Tetragonal Cu2CdZnO4 from first principles

Cu2CdZnO4 was built from Mg2CdZnO4 (I-42m) by replacing Mg by Cu.

PBEsol: plane-wave DFT (our DFT code), gave the structure
HSE06: hybrid DFT (our DFT code), relaxed for itself
PET-OMat-S: machine-learned potential, relaxed for itself
r2SCAN: meta-GGA DFT (our DFT code), relaxed for itself

Computing times, on virtual CPUs of a shared Intel Xeon server
Method | k-points | One run
PBEsol (our DFT code) | 10×10×10 | 2.5 min on 1 CPU
r2SCAN (our DFT code) | 10×10×10 | 96 s on 1 CPU
TASK (VASP) | 10×10×10 | not given
HSE06 (our DFT code) | 10×10×10 | 1.7 min on 12 CPUs
RPA@r2SCAN (VASP) | n/a | not given
PET-OMat-S | n/a | under 1 s on 1 CPU
PBEsol+DMFT (w2dynamics) | 12×12×12 | not given
One run is the wall time to compute the 8-atom cell from scratch, at fixed geometry with those k-points, plus any analysis of its bands, orbitals and charges, which differs between methods. The RPA's time for a cell covers about twenty starts of its program, on the primitive cell and several k-meshes, which count as one run. DMFT's k-points and times are for primitive cells, which can have fewer atoms, and one run covers its bands and all the iterations of its loop.

The cell's proportions changed by 67% as it relaxed.

Formation energy (eV/atom): PBEsol gives −0.851, HSE06 gives −0.754, r2SCAN gives −0.992
Volume per atom (Å³): PBEsol gives 10.97, HSE06 gives 11.12, PET-OMat-S gives 11.52, r2SCAN gives 11.02
Bulk modulus (GPa): PET-OMat-S gives 128, r2SCAN gives 148
Shear modulus (GPa): PET-OMat-S gives 42, r2SCAN gives 47
Debye temperature from elasticity (K): PET-OMat-S gives 373, r2SCAN gives 391
Highest TO phonon at Γ (cm⁻¹): PBEsol gives 554, PET-OMat-S gives 520, r2SCAN gives 561

It has no band gap in PBEsol. It has none in HSE06 either. Dynamical mean-field theory (PBEsol+DMFT in w2dynamics; U = 9.4 eV and J = 0.98 eV on Cu d; a static U of 8 eV on O p) describes the paramagnet at 600 K. Such results depend on U and J, and a gap is typically 0.6 eV off. The paramagnet is an insulator, whose states are 60% Cu d just below the gap and 71% just above. It has a gap of about 1.5 eV and unscreened d moments of up to 0.8 μB.

At 0 K, PBEsol finds no imaginary vibration at the zone centre. The RPA's numerical error is about 5 meV per atom in a crystal with a clear gap and 15 in one without, or at times three times that, so it doesn't resolve smaller differences. In RPA@r2SCAN (VASP), at the PBEsol geometry and so with some strain energy, this crystal's formation energy from the elements is −0.978 eV/atom.

The crystal is tetragonal, I-42m (No. 121), with a = 5.320 Å, c = 6.201 Å. Its sites are O 8i (0.305, 0.305, 0.215); Cu 4d (0, 1/2, 1/4); Zn 2b (0, 0, 1/2); Cd 2a (0, 0, 0).